Relaxed structures: WVAs2Cl2

Hydrostatic pressure was applied to WVAs2Cl2. The atoms and the lattice relaxed at each pressure.

WVAs2Cl2 (P-6m2), at 2 GPa, relaxed in PBE+D3(BJ) (GPAW):
{"group": "P-6m2", "cell": {"a": 2.952, "c": 13.362}, "sites": [["As", "2h", "1/3", "2/3", 0.3574], ["Cl", "2g", 0, 0, 0.1387], ["V", "1b", 0, 0, 0.5], ["W", "1c", "1/3", "2/3", 0]]}

WVAs2Cl2 (P-6m2), at 4 GPa, relaxed in PBE+D3(BJ) (GPAW):
{"group": "P-6m2", "cell": {"a": 2.937, "c": 13.174}, "sites": [["As", "2h", "1/3", "2/3", 0.3558], ["Cl", "2g", 0, 0, 0.1405], ["V", "1b", 0, 0, 0.5], ["W", "1c", "1/3", "2/3", 0]]}

WVAs2Cl2 (P-6m2), at 6 GPa, relaxed in PBE+D3(BJ) (GPAW):
{"group": "P-6m2", "cell": {"a": 2.923, "c": 13.025}, "sites": [["As", "2h", "1/3", "2/3", 0.3545], ["Cl", "2g", 0, 0, 0.142], ["V", "1b", 0, 0, 0.5], ["W", "1c", "1/3", "2/3", 0]]}
